Magnetic moments of CoRhF5 (C2/c)

The starting structure is that of MnCrF5 (C2/c), with Mn replaced by Co, and Cr replaced by Rh.

Method
VASP relaxed the atoms and the lattice in PBE+U, with PBE PAW potentials (F, Co, Rh_pv), a 520 eV cutoff, Gaussian smearing of 0.05 eV, U = 3.32 eV on Co d and 5×5×4 k-points along the computed cell's own vectors. r2SCAN was run once at that geometry, with no U, from the same starting spins. The spins are collinear and spin–orbit coupling is left out, so no moment has an orbital part. An atom's moment is the part within a sphere round it, so the atoms' moments needn't add up to the cell's. In a test, such moments on V to Ni lay typically 0.2 to 0.4 μB from measured ordered moments. In a test, a search of spin orders like the one below ended with antiparallel spins for three in four known antiferromagnets, and with parallel ones for seven in eight ferromagnets.

Computing times, on virtual CPUs of a shared Intel Xeon server
Method | k-points | Work | Runs | Total CPU time
PBE+U (VASP) | 5×5×4 | 1 cell of 14 atoms, relaxed | 7 | 25 h
r2SCAN (VASP) | 5×5×4 | 1 cell of 14 atoms, fixed geometry | 1 | 7.1 h
A total includes any relaxation, mostly from another method's geometry, and further runs for band edges, spin states, other properties or references, whose cells and meshes can differ.

A machine-learned potential finds that the relaxed structure, once disturbed, distorts and gains about 8 meV per atom or more. The PBE+U formation energy is against the pure elements, each relaxed by the same method but with no U on Co. It includes the fitted corrections of Wang et al. (2021) that the Materials Project uses: −0.462 eV for each F and −1.638 eV for each Co. In a test on known compounds, such values lay typically 0.05 eV per atom from measured enthalpies, and over 0.18 in one case of ten. It doesn't show whether the crystal is stable against other compounds.

Structure
The crystal is monoclinic, C2/c (No. 15), with a = 8.450 Å, b = 6.432 Å, c = 7.455 Å, β = 114.2°. These and the sites are of the conventional cell, and the computed one has 14 atoms.

Element | Site | Position | Spin moment in PBE+U (μB) | Spin moment in r2SCAN (μB)
F | 8f | 0.2515, 0.0625, 0.1422 | 0.03 | 0.04
F | 4e | 0, 0.1143, 3/4 | 0.00 | 0.01
F | 8f | 0.0345, 0.3034, 0.4668 | 0.04 | 0.05
Co | 4e | 0, 0.5117, 1/4 | 2.78 | 2.76
Rh | 4a | 0, 0, 0 | 0.03 | 0.02

Results
Net spin moment of the 14-atom cell: PBE+U gives 6.00 μB, r2SCAN gives 6.00 μB
Formation energy: PBE+U gives −2.021 eV/atom
Volume: PBE+U gives 13.20 Å³ per atom

In PBE+U the state given has parallel spins, and a gap at the computed k-points. Its spins started with sizes of 4 μB on Co and 1 μB on Rh. The crystal was first relaxed from a start with parallel spins, and two other patterns of signs were then tried at that geometry. The first state is the one given. The nearest other had antiparallel spins that cancel, and lay within 1 meV per atom of Co of it, above or below. So small a difference leaves the true order open. The relaxation kept the symmetry of the atoms and their starting spins. Any distortions of under 0.02 Å were then averaged out.